Relaxed structures: BiSb3Se3Te3

In BiSb3Se3Te3, every Bi atom was replaced by Sc, As or In. Each began in the structure of BiSb3Se3Te3, and the atoms and the lattice relaxed within its symmetry.

BiSb3Se3Te3 (Cm), unstable to distortion according to a learned potential, relaxed in PBE+D3(BJ) (VASP):
{"group": "Cm", "cell": {"a": 14.813, "b": 4.126, "c": 9.545, "beta": 93.7}, "sites": [["Bi", "2a", 0.482, 0.5, 0.2048], ["Sb", "2a", 0.0263, 0, 0.7861], ["Sb", "2a", 0.2308, 0, 0.1955], ["Sb", "2a", 0.2723, 0.5, 0.8043], ["Se", "2a", 0.0689, 0.5, 0.3574], ["Se", "2a", 0.178, 0, 0.6475], ["Se", "2a", 0.3571, 0, 0.0066], ["Te", "2a", 0.1312, 0.5, 0.9966], ["Te", "2a", 0.3237, 0.5, 0.3793], ["Te", "2a", 0.4297, 0, 0.6218]]}

InSb3Se3Te3 (Cm), held on the lattice of BiSb3Se3Te3, relaxed in PBE+D3(BJ) (VASP):
{"group": "Cm", "cell": {"a": 14.805, "b": 4.126, "c": 9.546, "beta": 93.7}, "sites": [["In", "2a", 0.4574, 0.5, 0.214], ["Sb", "2a", 0.0291, 0, 0.789], ["Sb", "2a", 0.2279, 0, 0.2014], ["Sb", "2a", 0.2766, 0.5, 0.7998], ["Se", "2a", 0.0605, 0.5, 0.3068], ["Se", "2a", 0.1838, 0, 0.6517], ["Se", "2a", 0.3677, 0, 0.0276], ["Te", "2a", 0.141, 0.5, 0.9979], ["Te", "2a", 0.3132, 0.5, 0.3947], ["Te", "2a", 0.4428, 0, 0.6171]]}
